Relaxed structures: Sr3Ca5

Films of Sr3Ca5 with (11-20) faces were cut to different thicknesses. Each has the bulk's composition, and bare surfaces. Indices refer to the conventional cell of the ordered crystal (R-3m). On the cubic axes of the simpler crystal in which Ca and Sr aren't told apart, (11-20) is of the type {110}. The in-plane lattice was held at the bulk's, and all atoms relaxed.

Sr3Ca5 (R-3m), relaxed in r2SCAN+SOC:
{"group": "R-3m", "cell": {"a": 4.074, "c": 79.877}, "sites": [["Ca", "3b", 0, 0, 0.5], ["Ca", "6c", 0, 0, 0.1269], ["Ca", "6c", 0, 0, 0.2462], ["Sr", "3a", 0, 0, 0], ["Sr", "6c", 0, 0, 0.3782]]}

The (11-20) surface of Sr3Ca5 (R-3m), 4.0 Å film, relaxed in r2SCAN:
16
Lattice="26.7481 0.0139 0 -0.6239 7.0273 0 0 0 14.9935" pbc="T T F"
Sr -0.312 3.514 6.094
Sr 3.034 0.02 6.174
Sr 23.09 7.021 6.174
Ca 6.102 2.884 6.676
Ca 20.023 4.157 6.676
Ca 13.374 0.007 6.933
Ca 16.739 2.014 6.903
Ca 9.385 5.028 6.903
Ca 9.697 1.514 8.09
Ca 13.062 3.521 8.06
Ca 16.427 5.527 8.09
Ca 20.335 0.644 8.317
Ca 5.79 6.398 8.317
Sr 2.722 3.534 8.82
Sr 23.402 3.508 8.82
Sr 0 0 8.9

The (11-20) surface of Sr3Ca5 (R-3m), 4.0 Å film, relaxed in PBEsol:
16
Lattice="26.0293 0.0001 0 -0.6107 6.8783 0 0 0 14.9935" pbc="T T F"
Sr -0.305 3.439 6.106
Sr 2.934 0.012 6.189
Sr 22.484 6.866 6.189
Ca 5.918 2.817 6.667
Ca 19.501 4.062 6.667
Ca 13.015 0 6.915
Ca 16.292 1.964 6.89
Ca 9.126 4.915 6.89
Ca 9.432 1.476 8.104
Ca 12.709 3.439 8.079
Ca 15.987 5.403 8.104
Ca 19.806 0.623 8.327
Ca 5.613 6.256 8.327
Sr 22.79 3.427 8.805
Sr 2.629 3.452 8.805
Sr 0 0 8.887

The (11-20) surface of Sr3Ca5 (R-3m), 6.0 Å film, relaxed in r2SCAN:
24
Lattice="26.7481 0.0139 0 -0.6239 7.0273 0 0 0 16.987" pbc="T T F"
Sr 23.191 0.597 6.33
Sr -0.312 3.514 6.261
Sr 2.933 6.444 6.33
Ca 13.374 0.007 6.697
Ca 6.665 2.122 6.661
Ca 16.436 2.446 6.693
Ca 9.688 4.595 6.693
Ca 19.459 4.92 6.661
Sr 0 0 8.493
Ca 10.006 1.067 8.493
Ca 19.797 1.429 8.493
Sr 3.173 2.924 8.493
Ca 13.062 3.521 8.493
Sr 22.952 4.117 8.493
Ca 6.327 5.613 8.493
Ca 16.118 5.974 8.493
Ca 13.374 0.007 10.29
Ca 6.665 2.122 10.326
Ca 16.436 2.446 10.294
Ca 9.688 4.595 10.294
Ca 19.459 4.92 10.326
Sr 23.191 0.597 10.657
Sr -0.312 3.514 10.726
Sr 2.933 6.444 10.657

The (11-20) surface of Sr3Ca5 (R-3m), 6.0 Å film, relaxed in PBEsol:
24
Lattice="26.0293 0.0001 0 -0.6107 6.8783 0 0 0 16.987" pbc="T T F"
Sr -0.305 3.439 6.322
Sr 22.58 0.592 6.374
Sr 2.838 6.287 6.374
Ca 13.015 0 6.712
Ca 6.474 2.051 6.68
Ca 16 2.392 6.708
Ca 9.418 4.486 6.708
Ca 18.944 4.827 6.68
Sr 0 0 8.493
Ca 9.728 1.03 8.493
Ca 19.281 1.412 8.493
Sr 3.081 2.835 8.493
Ca 12.709 3.439 8.493
Sr 22.338 4.043 8.493
Ca 6.138 5.467 8.493
Ca 15.691 5.848 8.493
Ca 13.015 0 10.275
Ca 6.474 2.051 10.307
Ca 16 2.392 10.279
Ca 9.418 4.486 10.279
Ca 18.944 4.827 10.307
Sr 22.58 0.592 10.613
Sr 2.838 6.287 10.613
Sr -0.305 3.439 10.665

The (11-20) surface of Sr3Ca5 (R-3m), 8.0 Å film, relaxed in r2SCAN:
32
Lattice="26.7481 0.0139 0 -0.6239 7.0273 0 0 0 18.9805" pbc="T T F"
Sr 23.114 0.676 6.235
Sr -0.312 3.514 6.209
Sr 3.01 6.365 6.235
Ca 13.374 0.007 6.683
Ca 6.757 2.023 6.669
Ca 16.385 2.496 6.672
Ca 9.739 4.545 6.672
Ca 19.367 5.018 6.669
Sr 0 0 8.431
Ca 10.045 1.012 8.546
Ca 19.724 1.515 8.51
Sr 3.245 2.85 8.485
Ca 13.062 3.521 8.533
Sr 22.879 4.191 8.485
Ca 6.4 5.527 8.51
Ca 16.079 6.029 8.546
Ca 13.374 0.007 10.447
Ca 16.391 2.516 10.434
Ca 9.733 4.526 10.434
Sr 23.191 0.677 10.496
Ca 6.712 2.013 10.47
Sr -0.312 3.514 10.55
Ca 19.412 5.028 10.47
Sr 2.933 6.364 10.496
Ca 10.051 1.032 12.308
Ca 19.679 1.505 12.311
Ca 13.062 3.521 12.297
Ca 6.445 5.536 12.311
Ca 16.073 6.01 12.308
Sr 3.322 2.852 12.745
Sr 22.803 4.19 12.745
Sr 0 0 12.772

The (11-20) surface of Sr3Ca5 (R-3m), 8.0 Å film, relaxed in PBEsol:
32
Lattice="26.0293 0.0001 0 -0.6107 6.8783 0 0 0 18.9805" pbc="T T F"
Sr 22.512 0.661 6.304
Sr -0.305 3.439 6.267
Sr 2.906 6.218 6.304
Ca 13.015 0 6.727
Ca 6.557 1.957 6.713
Ca 15.95 2.449 6.717
Ca 9.469 4.43 6.717
Ca 18.862 4.921 6.713
Sr 0 0 8.467
Ca 19.215 1.496 8.547
Sr 3.136 2.774 8.517
Sr 22.283 4.104 8.517
Ca 6.203 5.383 8.547
Ca 9.763 0.972 8.579
Ca 12.709 3.439 8.567
Ca 15.656 5.906 8.579
Ca 13.015 0 10.413
Ca 6.509 1.944 10.434
Ca 15.961 2.467 10.402
Ca 9.458 4.411 10.402
Ca 18.91 4.935 10.434
Sr 22.588 0.665 10.464
Sr -0.305 3.439 10.514
Sr 2.831 6.214 10.464
Ca 9.774 0.99 12.263
Ca 19.167 1.482 12.267
Ca 12.709 3.439 12.254
Ca 6.252 5.396 12.267
Ca 15.645 5.888 12.263
Sr 0 0 12.714
Sr 3.212 2.779 12.676
Sr 22.207 4.1 12.676

The (11-20) surface of Sr3Ca5 (R-3m), 10.0 Å film, relaxed in r2SCAN:
40
Lattice="26.7481 0.0139 0 -0.6239 7.0273 0 0 0 20.974" pbc="T T F"
Sr 23.056 0.699 6.148
Sr -0.312 3.514 6.068
Sr 3.069 6.343 6.148
Ca 13.374 0.007 6.707
Ca 6.793 2.006 6.659
Ca 16.386 2.493 6.703
Ca 9.739 4.548 6.703
Ca 19.331 5.036 6.659
Sr 0 0 8.321
Sr 3.252 2.839 8.373
Sr 22.872 4.203 8.373
Ca 19.712 1.525 8.528
Ca 6.412 5.516 8.528
Ca 10.052 1.017 8.566
Ca 13.062 3.521 8.566
Ca 16.073 6.024 8.566
Ca 13.374 0.007 10.487
Sr 23.158 0.667 10.487
Ca 6.728 2.024 10.487
Ca 16.397 2.513 10.487
Sr -0.312 3.514 10.487
Ca 9.728 4.528 10.487
Ca 19.396 5.018 10.487
Sr 2.967 6.374 10.487
Ca 10.052 1.017 12.408
Ca 19.712 1.525 12.446
Ca 13.062 3.521 12.408
Ca 6.412 5.516 12.446
Ca 16.073 6.024 12.408
Sr 3.252 2.839 12.601
Sr 22.872 4.203 12.601
Sr 0 0 12.653
Ca 13.374 0.007 14.267
Ca 6.793 2.006 14.315
Ca 16.386 2.493 14.271
Ca 9.739 4.548 14.271
Ca 19.331 5.036 14.315
Sr 23.056 0.699 14.826
Sr 3.069 6.343 14.826
Sr -0.312 3.514 14.906

The (11-20) surface of Sr3Ca5 (R-3m), 10.0 Å film, relaxed in PBEsol:
40
Lattice="26.0293 0.0001 0 -0.6107 6.8783 0 0 0 20.974" pbc="T T F"
Sr -0.305 3.439 6.173
Sr 22.46 0.683 6.253
Sr 2.959 6.195 6.253
Ca 6.593 1.933 6.727
Ca 18.825 4.946 6.727
Ca 13.015 0 6.768
Ca 15.95 2.447 6.765
Ca 9.468 4.432 6.765
Sr 0 0 8.381
Sr 3.148 2.763 8.432
Sr 22.271 4.116 8.432
Ca 9.772 0.974 8.609
Ca 19.198 1.509 8.573
Ca 12.709 3.439 8.607
Ca 6.221 5.369 8.573
Ca 15.646 5.905 8.609
Ca 13.015 0 10.487
Sr 22.548 0.658 10.487
Ca 6.531 1.949 10.487
Ca 15.964 2.466 10.487
Sr -0.305 3.439 10.487
Ca 9.454 4.413 10.487
Ca 18.887 4.93 10.487
Sr 2.871 6.221 10.487
Ca 9.772 0.974 12.365
Ca 19.198 1.509 12.401
Ca 12.709 3.439 12.367
Ca 6.221 5.369 12.401
Ca 15.646 5.905 12.365
Sr 3.148 2.763 12.542
Sr 22.271 4.116 12.542
Sr 0 0 12.593
Ca 13.015 0 14.206
Ca 6.593 1.933 14.247
Ca 15.95 2.447 14.209
Ca 9.468 4.432 14.209
Ca 18.825 4.946 14.247
Sr 22.46 0.683 14.721
Sr 2.959 6.195 14.721
Sr -0.305 3.439 14.801

The (11-20) surface of Sr3Ca5 (R-3m), 10.0 Å film, relaxed in r2SCAN+SOC:
40
Lattice="26.728 0.0118 0 -0.624 7.028 0 0 0 20.974" pbc="T T F"
Sr 23.04 0.695 6.146
Sr -0.312 3.514 6.065
Sr 3.064 6.345 6.146
Ca 13.364 0.006 6.707
Ca 6.788 2.005 6.658
Ca 16.373 2.492 6.703
Ca 9.731 4.548 6.703
Ca 19.316 5.035 6.658
Sr 0 0 8.319
Sr 3.249 2.841 8.371
Sr 22.855 4.199 8.371
Ca 19.697 1.523 8.527
Ca 6.407 5.517 8.527
Ca 10.044 1.016 8.565
Ca 13.052 3.52 8.565
Ca 16.06 6.024 8.565
Ca 13.364 0.006 10.487
Sr 23.141 0.664 10.487
Ca 6.723 2.023 10.487
Ca 16.384 2.512 10.487
Sr -0.312 3.514 10.487
Ca 9.72 4.528 10.487
Ca 19.381 5.016 10.487
Sr 2.963 6.376 10.487
Ca 10.044 1.016 12.409
Ca 19.697 1.523 12.447
Ca 13.052 3.52 12.409
Ca 6.407 5.517 12.447
Ca 16.06 6.024 12.409
Sr 3.249 2.841 12.603
Sr 22.855 4.199 12.603
Sr 0 0 12.655
Ca 13.364 0.006 14.267
Ca 6.788 2.005 14.316
Ca 16.373 2.492 14.271
Ca 9.731 4.548 14.271
Ca 19.316 5.035 14.316
Sr 23.04 0.695 14.828
Sr 3.064 6.345 14.828
Sr -0.312 3.514 14.909
